Relaxed structures: TiMnCu4Ga2

In TiMnCu4Ga2, a fraction x of the Ti atoms was replaced by Hf. Every composition used one cell of 16 atoms with 2 of these sites, and the atoms and the lattice relaxed.

TiMnCu4Ga2 (P4/mmm), spin-polarized, relaxed in r2SCAN (VASP):
{"group": "P4/mmm", "cell": {"a": 4.236, "c": 5.872}, "sites": [["Cu", "4i", 0, 0.5, 0.2517], ["Ga", "1b", 0, 0, 0.5], ["Ga", "1c", 0.5, 0.5, 0], ["Mn", "1d", 0.5, 0.5, 0.5], ["Ti", "1a", 0, 0, 0]]}

HfTiMn2Cu8Ga4 (I4/mmm), spin-polarized, relaxed in PBEsol (VASP):
{"group": "I4/mmm", "cell": {"a": 5.976, "c": 11.816}, "sites": [["Cu", "16m", 0.2435, 0.2435, 0.37], ["Ga", "4c", 0, 0.5, 0], ["Ga", "4e", 0, 0, 0.2466], ["Hf", "2a", 0, 0, 0], ["Mn", "4d", 0, 0.5, 0.25], ["Ti", "2b", 0, 0, 0.5]]}

HfMnCu4Ga2 (P4/mmm), spin-polarized, relaxed in r2SCAN (VASP):
{"group": "P4/mmm", "cell": {"a": 4.248, "c": 6.121}, "sites": [["Cu", "4i", 0, 0.5, 0.2649], ["Ga", "1b", 0, 0, 0.5], ["Ga", "1c", 0.5, 0.5, 0], ["Hf", "1a", 0, 0, 0], ["Mn", "1d", 0.5, 0.5, 0.5]]}

HfMnCu4Ga2 (P4/mmm), spin-polarized, relaxed in PBEsol (VASP):
{"group": "P4/mmm", "cell": {"a": 4.238, "c": 6.015}, "sites": [["Cu", "4i", 0, 0.5, 0.2669], ["Ga", "1b", 0, 0, 0.5], ["Ga", "1c", 0.5, 0.5, 0], ["Hf", "1a", 0, 0, 0], ["Mn", "1d", 0.5, 0.5, 0.5]]}
